HfNb4N5 (I4/mmm)

The starting structure is that of NbN (Fm-3m), with 1/5 of the Nb replaced by Hf in one ordered arrangement.

VASP relaxed the cell in PBE, with PBE PAW potentials (N, Nb_sv, Hf_pv), a 520 eV cutoff, Gaussian smearing of 0.1 eV. A copy was also relaxed with the machine-learned potential MACE-MPA-0.

Computing times, on virtual CPUs of a shared server
Method | k-points | One run
PBE (VASP) | 10×10×10 | 5.5 min on 2 CPUs
r2SCAN (VASP) | 10×10×10 | 6.5 min on 4 CPUs
MACE-MPA-0 | n/a | 1.2 s on 1 CPU
One run is the wall time to compute the 10-atom cell from scratch, at fixed geometry with those k-points, plus any analysis of its bands, orbitals and charges, which differs between methods.

A machine-learned potential finds that this structure, once disturbed, distorts and gains at least 5 meV per atom. The density of states is a broadened average over interpolated bands, and can be 20% or more from the value at the Fermi level itself. The k-mesh alone can make changes of about 3% in the density of states, so its trend here is hardly resolved.

data_HfNb4N5
_symmetry_space_group_name_H-M 'I4/mmm'
_symmetry_Int_Tables_number 139
_cell_length_a 3.123
_cell_length_b 3.123
_cell_length_c 22.611
_cell_angle_alpha 90
_cell_angle_beta 90
_cell_angle_gamma 90
loop_
_atom_site_label
_atom_site_fract_x
_atom_site_fract_y
_atom_site_fract_z
N1 0 0 0.2943
N2 0 0 0.0963
N3 0 0 0.5
Nb1 0 0 0.1939
Nb2 0 0 0.3931
Hf1 0 0 0

Method | Formation energy (eV/atom) | Volume per atom (Å³) | Bulk modulus (GPa) | Density of states at E_F (states/eV per atom)
PBE | −1.187 | 11.03 | n/a | 0.38
MACE-MPA-0 | −1.157 | 11.20 | 313 | n/a

It has no band gap in PBE, and the states at the Fermi level are mainly Nb d.

At 0 K, MACE-MPA-0 finds no imaginary vibration in a supercell of 40 atoms.